Relaxed structures: SrAgZnSi2

In SrAgZnSi2, every Ag atom was replaced by Mg, Cd or Au. Each began in the structure of SrAgZnSi2, and the atoms and the lattice relaxed within its symmetry.

SrAgZnSi2 (I-4m2), relaxed in WC (GPAW):
{"group": "I-4m2", "cell": {"a": 4.284, "c": 10.418}, "sites": [["Ag", "2d", 0, 0.5, 0.75], ["Si", "4e", 0, 0, 0.3862], ["Sr", "2a", 0, 0, 0], ["Zn", "2c", 0, 0.5, 0.25]]}

SrAgZnSi2 (I-4m2), relaxed in SCAN (VASP):
{"group": "I-4m2", "cell": {"a": 4.301, "c": 10.411}, "sites": [["Ag", "2d", 0, 0.5, 0.75], ["Si", "4e", 0, 0, 0.3862], ["Sr", "2a", 0, 0, 0], ["Zn", "2c", 0, 0.5, 0.25]]}

SrAgZnSi2 (I-4m2), relaxed in OFR2 (VASP):
{"group": "I-4m2", "cell": {"a": 4.285, "c": 10.427}, "sites": [["Ag", "2d", 0, 0.5, 0.75], ["Si", "4e", 0, 0, 0.3865], ["Sr", "2a", 0, 0, 0], ["Zn", "2c", 0, 0.5, 0.25]]}

SrAgZnSi2 (I-4m2), relaxed in HSE12s (our DFT code):
{"group": "I-4m2", "cell": {"a": 4.33, "c": 10.602}, "sites": [["Ag", "2d", 0, 0.5, 0.75], ["Si", "4e", 0, 0, 0.3888], ["Sr", "2a", 0, 0, 0], ["Zn", "2c", 0, 0.5, 0.25]]}

SrAgZnSi2 (I-4m2), relaxed in HSE06 (our DFT code):
{"group": "I-4m2", "cell": {"a": 4.323, "c": 10.582}, "sites": [["Ag", "2d", 0, 0.5, 0.75], ["Si", "4e", 0, 0, 0.3883], ["Sr", "2a", 0, 0, 0], ["Zn", "2c", 0, 0.5, 0.25]]}

SrMgZnSi2 (I-4m2), relaxed in WC (GPAW):
{"group": "I-4m2", "cell": {"a": 4.356, "c": 10.705}, "sites": [["Mg", "2d", 0, 0.5, 0.75], ["Si", "4e", 0, 0, 0.3878], ["Sr", "2a", 0, 0, 0], ["Zn", "2c", 0, 0.5, 0.25]]}

SrMgZnSi2 (I-4m2), relaxed in SCAN (VASP):
{"group": "I-4m2", "cell": {"a": 4.374, "c": 10.678}, "sites": [["Mg", "2d", 0, 0.5, 0.75], ["Si", "4e", 0, 0, 0.3873], ["Sr", "2a", 0, 0, 0], ["Zn", "2c", 0, 0.5, 0.25]]}

SrMgZnSi2 (I-4m2), relaxed in OFR2 (VASP):
{"group": "I-4m2", "cell": {"a": 4.352, "c": 10.693}, "sites": [["Mg", "2d", 0, 0.5, 0.75], ["Si", "4e", 0, 0, 0.3875], ["Sr", "2a", 0, 0, 0], ["Zn", "2c", 0, 0.5, 0.25]]}

SrMgZnSi2 (I-4m2), relaxed in HSE12s (our DFT code):
{"group": "I-4m2", "cell": {"a": 4.404, "c": 10.769}, "sites": [["Mg", "2d", 0, 0.5, 0.75], ["Si", "4e", 0, 0, 0.3883], ["Sr", "2a", 0, 0, 0], ["Zn", "2c", 0, 0.5, 0.25]]}

SrMgZnSi2 (I-4m2), relaxed in HSE06 (our DFT code):
{"group": "I-4m2", "cell": {"a": 4.4, "c": 10.757}, "sites": [["Mg", "2d", 0, 0.5, 0.75], ["Si", "4e", 0, 0, 0.3881], ["Sr", "2a", 0, 0, 0], ["Zn", "2c", 0, 0.5, 0.25]]}

SrCdZnSi2 (I-4m2), relaxed in PBEsol (our DFT code):
{"group": "I-4m2", "cell": {"a": 4.419, "c": 10.362}, "sites": [["Cd", "2d", 0, 0.5, 0.75], ["Si", "4e", 0, 0, 0.3862], ["Sr", "2a", 0, 0, 0], ["Zn", "2c", 0, 0.5, 0.25]]}

SrCdZnSi2 (I-4m2), relaxed in WC (GPAW):
{"group": "I-4m2", "cell": {"a": 4.428, "c": 10.383}, "sites": [["Cd", "2d", 0, 0.5, 0.75], ["Si", "4e", 0, 0, 0.3861], ["Sr", "2a", 0, 0, 0], ["Zn", "2c", 0, 0.5, 0.25]]}

SrCdZnSi2 (I-4m2), relaxed in SCAN (VASP):
{"group": "I-4m2", "cell": {"a": 4.449, "c": 10.4}, "sites": [["Cd", "2d", 0, 0.5, 0.75], ["Si", "4e", 0, 0, 0.3864], ["Sr", "2a", 0, 0, 0], ["Zn", "2c", 0, 0.5, 0.25]]}

SrCdZnSi2 (I-4m2), relaxed in OFR2 (VASP):
{"group": "I-4m2", "cell": {"a": 4.428, "c": 10.407}, "sites": [["Cd", "2d", 0, 0.5, 0.75], ["Si", "4e", 0, 0, 0.3865], ["Sr", "2a", 0, 0, 0], ["Zn", "2c", 0, 0.5, 0.25]]}

SrCdZnSi2 (I-4m2), relaxed in HSE12s (our DFT code):
{"group": "I-4m2", "cell": {"a": 4.458, "c": 10.642}, "sites": [["Cd", "2d", 0, 0.5, 0.75], ["Si", "4e", 0, 0, 0.3883], ["Sr", "2a", 0, 0, 0], ["Zn", "2c", 0, 0.5, 0.25]]}

SrCdZnSi2 (I-4m2), relaxed in HSE06 (our DFT code):
{"group": "I-4m2", "cell": {"a": 4.454, "c": 10.619}, "sites": [["Cd", "2d", 0, 0.5, 0.75], ["Si", "4e", 0, 0, 0.3879], ["Sr", "2a", 0, 0, 0], ["Zn", "2c", 0, 0.5, 0.25]]}

SrAuZnSi2 (I-4m2), relaxed in WC (GPAW):
{"group": "I-4m2", "cell": {"a": 4.291, "c": 10.315}, "sites": [["Au", "2d", 0, 0.5, 0.75], ["Si", "4e", 0, 0, 0.3847], ["Sr", "2a", 0, 0, 0], ["Zn", "2c", 0, 0.5, 0.25]]}

SrAuZnSi2 (I-4m2), relaxed in SCAN (VASP):
{"group": "I-4m2", "cell": {"a": 4.289, "c": 10.231}, "sites": [["Au", "2d", 0, 0.5, 0.75], ["Si", "4e", 0, 0, 0.3832], ["Sr", "2a", 0, 0, 0], ["Zn", "2c", 0, 0.5, 0.25]]}

SrAuZnSi2 (I-4m2), relaxed in OFR2 (VASP):
{"group": "I-4m2", "cell": {"a": 4.287, "c": 10.302}, "sites": [["Au", "2d", 0, 0.5, 0.75], ["Si", "4e", 0, 0, 0.3845], ["Sr", "2a", 0, 0, 0], ["Zn", "2c", 0, 0.5, 0.25]]}

SrAuZnSi2 (I-4m2), relaxed in HSE12s (our DFT code):
{"group": "I-4m2", "cell": {"a": 4.308, "c": 10.466}, "sites": [["Au", "2d", 0, 0.5, 0.75], ["Si", "4e", 0, 0, 0.3864], ["Sr", "2a", 0, 0, 0], ["Zn", "2c", 0, 0.5, 0.25]]}

SrAuZnSi2 (I-4m2), relaxed in HSE06 (our DFT code):
{"group": "I-4m2", "cell": {"a": 4.306, "c": 10.455}, "sites": [["Au", "2d", 0, 0.5, 0.75], ["Si", "4e", 0, 0, 0.386], ["Sr", "2a", 0, 0, 0], ["Zn", "2c", 0, 0.5, 0.25]]}

SrMgZnSi2 (I-4m2), held on the lattice of SrAgZnSi2, relaxed in r2SCAN (our DFT code):
{"group": "I-4m2", "cell": {"a": 4.32, "c": 10.474}, "sites": [["Mg", "2d", 0, 0.5, 0.75], ["Si", "4e", 0, 0, 0.3872], ["Sr", "2a", 0, 0, 0], ["Zn", "2c", 0, 0.5, 0.25]]}

SrMgZnSi2 (I-4m2), held on the lattice of SrAgZnSi2, relaxed in PBEsol (our DFT code):
{"group": "I-4m2", "cell": {"a": 4.269, "c": 10.401}, "sites": [["Mg", "2d", 0, 0.5, 0.75], ["Si", "4e", 0, 0, 0.3875], ["Sr", "2a", 0, 0, 0], ["Zn", "2c", 0, 0.5, 0.25]]}

SrMgZnSi2 (I-4m2), held on the lattice of SrAgZnSi2, relaxed in WC (GPAW):
{"group": "I-4m2", "cell": {"a": 4.284, "c": 10.418}, "sites": [["Mg", "2d", 0, 0.5, 0.75], ["Si", "4e", 0, 0, 0.3873], ["Sr", "2a", 0, 0, 0], ["Zn", "2c", 0, 0.5, 0.25]]}

SrMgZnSi2 (I-4m2), held on the lattice of SrAgZnSi2, relaxed in SCAN (VASP):
{"group": "I-4m2", "cell": {"a": 4.3, "c": 10.412}, "sites": [["Mg", "2d", 0, 0.5, 0.75], ["Si", "4e", 0, 0, 0.3871], ["Sr", "2a", 0, 0, 0], ["Zn", "2c", 0, 0.5, 0.25]]}

SrMgZnSi2 (I-4m2), held on the lattice of SrAgZnSi2, relaxed in OFR2 (VASP):
{"group": "I-4m2", "cell": {"a": 4.285, "c": 10.427}, "sites": [["Mg", "2d", 0, 0.5, 0.75], ["Si", "4e", 0, 0, 0.3871], ["Sr", "2a", 0, 0, 0], ["Zn", "2c", 0, 0.5, 0.25]]}

SrMgZnSi2 (I-4m2), held on the lattice of SrAgZnSi2, relaxed in HSE12s (our DFT code):
{"group": "I-4m2", "cell": {"a": 4.33, "c": 10.601}, "sites": [["Mg", "2d", 0, 0.5, 0.75], ["Si", "4e", 0, 0, 0.3882], ["Sr", "2a", 0, 0, 0], ["Zn", "2c", 0, 0.5, 0.25]]}

SrMgZnSi2 (I-4m2), held on the lattice of SrAgZnSi2, relaxed in HSE06 (our DFT code):
{"group": "I-4m2", "cell": {"a": 4.323, "c": 10.582}, "sites": [["Mg", "2d", 0, 0.5, 0.75], ["Si", "4e", 0, 0, 0.388], ["Sr", "2a", 0, 0, 0], ["Zn", "2c", 0, 0.5, 0.25]]}
